Computed properties of PbTiO2Te (P4/mmm)

PbTiO2Te was derived from PbZrO2S (Amm2; itself made from PbZrO3 by substitution) by replacing Zr by Hf, then replacing Hf by Ti, then replacing S by Te.

Method
The geometry is from PBE (VASP, 520 eV cutoff) under symmetry constraints. Values from the machine-learned potential MACE-MPA-0 and PBEsol (GPAW) follow a separate relaxation.

Computing times, on virtual CPUs of a shared server
Method | k-points | One run
PBE (VASP) | 5×7×7 | not given
PBEsol (GPAW) | 5×7×7 | 4.1 min on 2 CPUs
TASK (GPAW) | 5×7×7 | 3.5 min on 2 CPUs
HSE06 (VASP) | 3×4×4 | not given
MACE-MPA-0 | n/a | under 1 s on 1 CPU
One run is the wall time to compute the 5-atom cell from scratch, at fixed geometry with those k-points, plus any analysis of its bands, orbitals and charges, which differs between methods.

A machine-learned potential finds that this structure, once disturbed, distorts and gains at least 378 meV per atom.

Structure
The crystal is tetragonal (P4/mmm). Its primitive cell in extended XYZ format, in Å:
5
Lattice="5.5841 0 0 0 2.914 2.914 0 -2.914 2.914" pbc="T T T"
O 2.792 -1.457 1.582
O 2.792 1.457 1.582
Te 0 0 3.039
Ti 2.792 0 3.039
Pb 0 0 0.125

Ti has 4 O at 2.06 and 2 Te at 2.79 Å.

Stability
At 0 K, PBE finds it unstable, with imaginary vibration at the zone centre (down to 450i cm⁻¹).

Properties
Formation energy (eV/atom): PBE gives −1.275, MACE-MPA-0 gives −1.288
Volume per atom (Å³): PBE gives 18.97, MACE-MPA-0 gives 18.96, PBEsol gives 18.09
Bulk modulus (GPa): PBE gives 86, MACE-MPA-0 gives 69
Highest TO phonon at Γ (cm⁻¹): PBE gives 337, MACE-MPA-0 gives 315

It has no band gap in PBE.